Relaxed structures: Ag2CuSn

The amount of Au in Ag2CuSn was varied, by putting it in place of one Cu atom (next to 6 Ag, 2 Cu and 4 Sn) in cells of 32 and 16 atoms. In each cell the atoms and the lattice relaxed.

Ag2CuSn (Pm), relaxed in r2SCAN (VASP):
{"group": "Pm", "cell": {"a": 5.861, "b": 4.604, "c": 10.278, "beta": 90.75}, "sites": [["Ag", "1a", 0.2488, 0, 0.9197], ["Ag", "1a", 0.2614, 0, 0.4317], ["Ag", "1a", 0.7467, 0, 0.4216], ["Ag", "1a", 0.7499, 0, 0.91], ["Ag", "1b", 0.0073, 0.5, 0.3475], ["Ag", "1b", 0.2487, 0.5, 0.0788], ["Ag", "1b", 0.7436, 0.5, 0.5872], ["Ag", "1b", 0.7437, 0.5, 0.074], ["Cu", "1a", 0.4945, 0, 0.6626], ["Cu", "1a", 0.5008, 0, 0.1636], ["Cu", "1b", 0.0028, 0.5, 0.8289], ["Cu", "1b", 0.2543, 0.5, 0.5899], ["Sn", "1a", 0.0129, 0, 0.6692], ["Sn", "1a", 0.9966, 0, 0.1685], ["Sn", "1b", 0.4893, 0.5, 0.8204], ["Sn", "1b", 0.4988, 0.5, 0.3264]]}

Ag2CuSn (Pm), relaxed in PBEsol (VASP):
{"group": "Pm", "cell": {"a": 5.793, "b": 4.572, "c": 10.152, "beta": 90.82}, "sites": [["Ag", "1a", 0.2491, 0, 0.9196], ["Ag", "1a", 0.2597, 0, 0.4304], ["Ag", "1a", 0.746, 0, 0.4216], ["Ag", "1a", 0.749, 0, 0.9108], ["Ag", "1b", 0.0056, 0.5, 0.3466], ["Ag", "1b", 0.2482, 0.5, 0.0789], ["Ag", "1b", 0.7439, 0.5, 0.075], ["Ag", "1b", 0.7471, 0.5, 0.5877], ["Cu", "1a", 0.4975, 0, 0.6613], ["Cu", "1a", 0.501, 0, 0.1612], ["Cu", "1b", 0.0001, 0.5, 0.8327], ["Cu", "1b", 0.2546, 0.5, 0.5873], ["Sn", "1a", 0.0131, 0, 0.6701], ["Sn", "1a", 0.9972, 0, 0.1693], ["Sn", "1b", 0.489, 0.5, 0.8207], ["Sn", "1b", 0.4986, 0.5, 0.3268]]}

Au substituting for Cu (next to 6 Ag, 2 Cu and 4 Sn) in Ag2CuSn (Pm), 12.5% Au, relaxed in r2SCAN (VASP):
32
Lattice="-5.8342 -4.6685 0.0202 5.8342 -4.6685 -0.0202 -0.0348 4.6685 10.2959" pbc="T T T"
Ag -1.494 -7.006 0.777
Ag 1.449 -6.997 0.803
Ag -1.494 -2.331 0.777
Ag 1.449 -2.34 0.803
Cu -2.928 -4.669 1.694
Sn -0.017 -4.669 1.735
Cu 2.908 -4.669 1.691
Sn -0.028 0 1.735
Sn -2.938 -2.324 3.372
Sn 2.896 -2.344 3.352
Ag 0.027 -6.99 3.55
Ag 0.027 -2.347 3.55
Ag -1.494 -4.669 4.286
Ag -1.502 0 4.328
Ag 1.454 0 4.342
Ag 1.497 -4.669 4.449
Ag 4.374 -2.368 6.004
Ag -1.461 -2.301 6.025
Cu 1.449 -2.373 6.059
Cu -4.386 -2.296 6.079
Cu -2.955 0 6.841
Au 2.867 0 6.795
Sn 0.072 -4.669 6.922
Sn 0.004 0 6.914
Sn 2.836 -2.381 8.454
Sn -2.998 -2.288 8.474
Cu -0.013 -2.332 8.537
Cu -0.013 2.332 8.537
Ag -1.481 0 9.428
Ag 4.346 0 9.411
Ag -4.427 0 9.519
Ag 1.421 0 9.49

Au substituting for Cu (next to 6 Ag, 2 Cu and 4 Sn) in Ag2CuSn (Pm), 12.5% Au, relaxed in PBEsol (VASP):
32
Lattice="-5.7608 -4.6262 0.0285 5.7608 -4.6262 -0.0285 -0.0494 4.6262 10.1981" pbc="T T T"
Ag -1.479 -6.944 0.781
Ag 1.423 -6.933 0.793
Ag -1.479 -2.308 0.781
Ag 1.423 -2.32 0.793
Cu 2.872 -4.626 1.648
Cu -2.89 -4.626 1.66
Sn -0.018 -4.626 1.731
Sn -0.023 0 1.731
Sn -2.907 -2.31 3.342
Sn 2.854 -2.316 3.313
Ag 0.012 -6.931 3.509
Ag 0.012 -2.322 3.509
Ag -1.477 -4.626 4.26
Ag -1.491 0 4.29
Ag 1.428 0 4.303
Ag 1.467 -4.626 4.381
Ag 4.322 -2.343 5.946
Cu -4.333 -2.278 5.996
Ag -1.439 -2.283 5.974
Cu 1.428 -2.349 5.968
Au 2.831 0 6.726
Cu -2.917 0 6.756
Sn 0.065 -4.626 6.862
Sn -0.01 0 6.861
Sn 2.787 -2.358 8.37
Sn -2.974 -2.268 8.399
Cu -0.043 -2.311 8.497
Cu -0.043 2.311 8.497
Ag -1.481 0 9.349
Ag 4.276 0 9.318
Ag -4.381 0 9.432
Ag 1.393 0 9.394

Au substituting for Cu (next to 6 Ag, 2 Cu and 4 Sn) in Ag2CuSn (Pm), 25% Au, relaxed in r2SCAN (VASP):
16
Lattice="0 -4.6435 0 -5.9105 0 0.0342 0.0613 0 -10.3462" pbc="T T T"
Ag -4.388 -2.322 -9.485
Ag -1.471 -2.322 -9.542
Cu -2.904 0 -8.632
Sn 0.027 0 -8.612
Sn -2.931 -2.322 -6.946
Ag -5.842 -2.322 -6.764
Ag -1.473 0 -6.047
Ag -4.394 0 -5.947
Cu -4.413 -2.322 -4.26
Ag -1.369 -2.322 -4.295
Au -2.96 0 -3.497
Sn -5.828 0 -3.346
Sn -2.994 -2.322 -1.79
Cu -5.868 -2.322 -1.694
Ag -1.45 0 -0.851
Ag -4.448 0 -0.752

Au substituting for Cu (next to 6 Ag, 2 Cu and 4 Sn) in Ag2CuSn (Pm), 25% Au, relaxed in PBEsol (VASP):
16
Lattice="0 -4.6101 0 -5.842 0 0.0419 0.0749 0 -10.2119" pbc="T T T"
Ag -4.33 -2.305 -9.358
Ag -1.44 -2.305 -9.407
Cu -2.859 0 -8.541
Sn 0.042 0 -8.495
Sn -2.883 -2.305 -6.848
Ag -5.767 -2.305 -6.67
Ag -1.439 0 -5.963
Ag -4.326 0 -5.875
Cu -4.352 -2.305 -4.216
Ag -1.349 -2.305 -4.231
Au -2.912 0 -3.451
Sn -5.758 0 -3.295
Sn -2.958 -2.305 -1.754
Cu -5.825 -2.305 -1.635
Ag -1.435 0 -0.835
Ag -4.39 0 -0.746
